Relaxed structures: CdHg3Se4

Biaxial strain was applied to CdHg3Se4 in the (001) plane. Positive strain is tensile. The atoms and the rest of the lattice relaxed, so that the only stress is the imposed one.

CdHg3Se4 (P-43m), -0.5% biaxial strain in the (001) plane, relaxed in r2SCAN (VASP):
{"group": "P-42m", "cell": {"a": 6.149, "c": 6.228}, "sites": [["Cd", "1b", 0.5, 0.5, 0.5], ["Hg", "1c", 0, 0, 0.5], ["Hg", "2e", 0, 0.5, 0], ["Se", "4n", 0.2514, 0.2514, 0.7487]]}

CdHg3Se4 (P-43m), -0.5% biaxial strain in the (001) plane, relaxed in PBEsol (VASP):
{"group": "P-42m", "cell": {"a": 6.102, "c": 6.18}, "sites": [["Cd", "1b", 0.5, 0.5, 0.5], ["Hg", "1c", 0, 0, 0.5], ["Hg", "2e", 0, 0.5, 0], ["Se", "4n", 0.2512, 0.2512, 0.7488]]}

CdHg3Se4 (P-43m), -0.5% biaxial strain in the (001) plane, relaxed in LDA (CP2K):
{"group": "P-42m", "cell": {"a": 6.042, "c": 6.121}, "sites": [["Cd", "1b", 0.5, 0.5, 0.5], ["Hg", "1c", 0, 0, 0.5], ["Hg", "2e", 0, 0.5, 0], ["Se", "4n", 0.251, 0.251, 0.749]]}

CdHg3Se4 (P-43m), -1% biaxial strain in the (001) plane, relaxed in r2SCAN (VASP):
{"group": "P-42m", "cell": {"a": 6.118, "c": 6.274}, "sites": [["Cd", "1b", 0.5, 0.5, 0.5], ["Hg", "1c", 0, 0, 0.5], ["Hg", "2e", 0, 0.5, 0], ["Se", "4n", 0.2514, 0.2514, 0.7487]]}

CdHg3Se4 (P-43m), -1% biaxial strain in the (001) plane, relaxed in PBEsol (VASP):
{"group": "P-42m", "cell": {"a": 6.071, "c": 6.225}, "sites": [["Cd", "1b", 0.5, 0.5, 0.5], ["Hg", "1c", 0, 0, 0.5], ["Hg", "2e", 0, 0.5, 0], ["Se", "4n", 0.2513, 0.2513, 0.7488]]}

CdHg3Se4 (P-43m), -1% biaxial strain in the (001) plane, relaxed in LDA (CP2K):
{"group": "P-42m", "cell": {"a": 6.011, "c": 6.166}, "sites": [["Cd", "1b", 0.5, 0.5, 0.5], ["Hg", "1c", 0, 0, 0.5], ["Hg", "2e", 0, 0.5, 0], ["Se", "4n", 0.251, 0.251, 0.749]]}

CdHg3Se4 (P-43m), -1.5% biaxial strain in the (001) plane, relaxed in r2SCAN (VASP):
{"group": "P-42m", "cell": {"a": 6.087, "c": 6.319}, "sites": [["Cd", "1b", 0.5, 0.5, 0.5], ["Hg", "1c", 0, 0, 0.5], ["Hg", "2e", 0, 0.5, 0], ["Se", "4n", 0.2514, 0.2514, 0.7487]]}

CdHg3Se4 (P-43m), -1.5% biaxial strain in the (001) plane, relaxed in PBEsol (VASP):
{"group": "P-42m", "cell": {"a": 6.04, "c": 6.27}, "sites": [["Cd", "1b", 0.5, 0.5, 0.5], ["Hg", "1c", 0, 0, 0.5], ["Hg", "2e", 0, 0.5, 0], ["Se", "4n", 0.2513, 0.2513, 0.7488]]}

CdHg3Se4 (P-43m), -1.5% biaxial strain in the (001) plane, relaxed in LDA (CP2K):
{"group": "P-42m", "cell": {"a": 5.981, "c": 6.211}, "sites": [["Cd", "1b", 0.5, 0.5, 0.5], ["Hg", "1c", 0, 0, 0.5], ["Hg", "2e", 0, 0.5, 0], ["Se", "4n", 0.251, 0.251, 0.749]]}

CdHg3Se4 (P-43m), -1.5% biaxial strain in the (001) plane, other dimensions held, relaxed in r2SCAN (VASP):
{"group": "P-42m", "cell": {"a": 6.087, "c": 6.18}, "sites": [["Cd", "1b", 0.5, 0.5, 0.5], ["Hg", "1c", 0, 0, 0.5], ["Hg", "2e", 0, 0.5, 0], ["Se", "4n", 0.2514, 0.2514, 0.7486]]}

CdHg3Se4 (P-43m), -1.5% biaxial strain in the (001) plane, other dimensions held, relaxed in PBEsol (VASP):
{"group": "P-42m", "cell": {"a": 6.04, "c": 6.132}, "sites": [["Cd", "1b", 0.5, 0.5, 0.5], ["Hg", "1c", 0, 0, 0.5], ["Hg", "2e", 0, 0.5, 0], ["Se", "4n", 0.2513, 0.2513, 0.7487]]}

CdHg3Se4 (P-43m), -1.5% biaxial strain in the (001) plane, other dimensions held, relaxed in LDA (CP2K):
{"group": "P-42m", "cell": {"a": 5.981, "c": 6.072}, "sites": [["Cd", "1b", 0.5, 0.5, 0.5], ["Hg", "1c", 0, 0, 0.5], ["Hg", "2e", 0, 0.5, 0], ["Se", "4n", 0.2511, 0.2511, 0.7489]]}
